Relaxed structures: Sc2Ag2C

Films of Sc2Ag2C were cut with (11-20) or (10-11) faces. Each has the bulk's composition, and bare surfaces. Indices refer to the conventional cell of the ordered crystal (R-3m). The in-plane lattice was held at the bulk's, and all atoms relaxed.

Sc2Ag2C (R-3m), relaxed in PBEsol:
{"group": "R-3m", "cell": {"a": 3.243, "c": 27.562}, "sites": [["Ag", "6c", 0, 0, 0.1285], ["C", "3a", 0, 0, 0], ["Sc", "6c", 0, 0, 0.3779]]}

Sc2Ag2C (R-3m), relaxed in r2SCAN+rVV10:
{"group": "R-3m", "cell": {"a": 3.276, "c": 27.543}, "sites": [["Ag", "6c", 0, 0, 0.1285], ["C", "3a", 0, 0, 0], ["Sc", "6c", 0, 0, 0.3781]]}

The (11-20) surface of Sc2Ag2C (R-3m), 9.7 Å film, relaxed in r2SCAN:
30
Lattice="9.4232 -0.0089 0 -1.1435 5.5827 0 0 0 21.1207" pbc="T T F"
Sc 7.984 0.854 6.436
Sc 0.296 4.719 6.436
C -0.572 2.791 6.574
Ag 5.298 2.023 6.997
Ag 2.982 3.551 6.997
C 0 0 7.893
Sc 0.839 2.08 8.062
Sc 7.441 3.494 8.062
Ag 3.406 0.572 8.254
Ag 4.873 5.002 8.254
Sc 8.048 0.703 9.7
Sc 0.231 4.871 9.7
C -0.572 2.791 9.784
Ag 5.392 2.141 9.897
Ag 2.888 3.433 9.897
Ag 3.459 0.641 11.223
Ag 4.82 4.933 11.223
C 0 0 11.337
Sc 0.803 2.079 11.42
Sc 7.477 3.494 11.42
Ag 5.445 2.211 12.866
Ag 2.835 3.363 12.866
Sc 8.013 0.703 13.059
Sc 0.267 4.871 13.059
C -0.572 2.791 13.228
Ag 3.553 0.759 14.123
Ag 4.726 4.814 14.123
C 0 0 14.547
Sc 0.868 1.928 14.685
Sc 7.412 3.646 14.685

The (11-20) surface of Sc2Ag2C (R-3m), 9.7 Å film, relaxed in PBEsol:
30
Lattice="9.3767 0.0093 0 -1.1271 5.503 0 0 0 21.1207" pbc="T T F"
Sc 7.944 0.836 6.479
Sc 0.306 4.676 6.479
C -0.564 2.751 6.589
Ag 5.283 2.008 7.051
Ag 2.967 3.504 7.051
C 0 0 7.918
Sc 0.832 2.06 8.09
Sc 7.418 3.452 8.09
Ag 3.395 0.578 8.302
Ag 4.854 4.934 8.302
Sc 8.011 0.7 9.712
Sc 0.238 4.812 9.712
C -0.564 2.751 9.777
Ag 5.37 2.123 9.902
Ag 2.88 3.389 9.902
Ag 3.443 0.638 11.219
Ag 4.806 4.875 11.219
C 0 0 11.343
Sc 0.802 2.06 11.409
Sc 7.448 3.452 11.409
Ag 5.418 2.182 12.819
Ag 2.832 3.33 12.819
Sc 7.981 0.701 13.03
Sc 0.268 4.812 13.03
C -0.564 2.751 13.202
Ag 3.531 0.753 14.07
Ag 4.719 4.759 14.07
C 0 0 14.532
Sc 0.869 1.925 14.641
Sc 7.38 3.588 14.641

The (11-20) surface of Sc2Ag2C (R-3m), 9.7 Å film, relaxed in r2SCAN+rVV10:
30
Lattice="9.3744 -0.0107 0 -1.1386 5.5591 0 0 0 21.1207" pbc="T T F"
Sc 7.935 0.84 6.436
Sc 0.301 4.708 6.436
C -0.569 2.78 6.572
Ag 5.266 2.005 7.009
Ag 2.97 3.543 7.009
C 0 0 7.899
Sc 0.839 2.073 8.064
Sc 7.397 3.476 8.064
Ag 3.392 0.573 8.282
Ag 4.844 4.976 8.282
Sc 8.003 0.696 9.702
Sc 0.233 4.852 9.702
C -0.569 2.78 9.781
Ag 5.362 2.133 9.894
Ag 2.874 3.416 9.894
Ag 3.443 0.636 11.227
Ag 4.792 4.912 11.227
C 0 0 11.34
Sc 0.802 2.072 11.418
Sc 7.434 3.476 11.418
Ag 5.413 2.196 12.838
Ag 2.823 3.352 12.838
Sc 7.966 0.696 13.057
Sc 0.269 4.852 13.057
C -0.569 2.78 13.222
Ag 3.539 0.764 14.112
Ag 4.697 4.785 14.112
C 0 0 14.549
Sc 0.87 1.929 14.684
Sc 7.366 3.62 14.684

The (10-11) surface of Sc2Ag2C (R-3m), 11.2 Å film, relaxed in r2SCAN:
20
Lattice="3.2901 0 0 -1.6451 9.2785 0 0 0 23.5111" pbc="T T F"
Sc 0 2.854 6.798
C 1.645 1.597 7.473
Ag 1.645 5.036 7.787
Sc 0 0.14 8.15
Ag 0 7.084 8.725
Sc 1.645 2.335 9.587
Ag 0 4.607 10.097
C 0 0.985 10.298
Sc 0 8.915 11.05
Ag 1.645 6.617 11.15
Ag 1.645 4.106 12.361
Sc 0 1.808 12.461
C 1.645 0.46 13.214
Ag 0 6.116 13.414
Sc 1.645 8.388 13.924
Ag 0 3.639 14.786
Sc 1.645 1.304 15.362
Ag 1.645 5.687 15.724
C 1.645 9.126 16.038
Sc 0 7.869 16.713

The (10-11) surface of Sc2Ag2C (R-3m), 11.2 Å film, relaxed in PBEsol:
20
Lattice="3.2431 0 0 -1.6215 9.2355 0 0 0 23.5111" pbc="T T F"
Sc 0 2.692 6.795
C 1.622 1.445 7.476
Ag 1.622 4.823 7.93
Sc 0 0.015 8.204
Ag 0 6.911 8.74
Sc 1.622 2.238 9.553
Ag 0 4.451 10.234
C 0 0.918 10.302
Ag 1.622 6.546 11.044
Sc 0 8.838 11.104
Sc 0 1.835 12.407
Ag 1.622 4.127 12.467
C 1.622 0.52 13.209
Ag 0 6.222 13.277
Sc 1.622 8.436 13.958
Ag 0 3.762 14.771
Sc 1.622 1.423 15.307
Ag 1.622 5.851 15.581
C 1.622 9.228 16.035
Sc 0 7.982 16.716

The (10-11) surface of Sc2Ag2C (R-3m), 11.2 Å film, relaxed in r2SCAN+rVV10:
20
Lattice="3.2762 0 0 -1.6381 9.2302 0 0 0 23.5111" pbc="T T F"
Sc 0 2.786 6.776
C 1.638 1.532 7.462
Ag 1.638 4.931 7.86
Sc 0 0.081 8.155
Ag 0 6.99 8.74
Sc 1.638 2.292 9.565
Ag 0 4.526 10.165
C 0 0.957 10.296
Ag 1.638 6.568 11.103
Sc 0 8.851 11.07
Sc 0 1.817 12.442
Ag 1.638 4.1 12.408
C 1.638 0.48 13.215
Ag 0 6.141 13.346
Sc 1.638 8.375 13.946
Ag 0 3.677 14.771
Sc 1.638 1.356 15.356
Ag 1.638 5.736 15.651
C 1.638 9.135 16.049
Sc 0 7.881 16.735
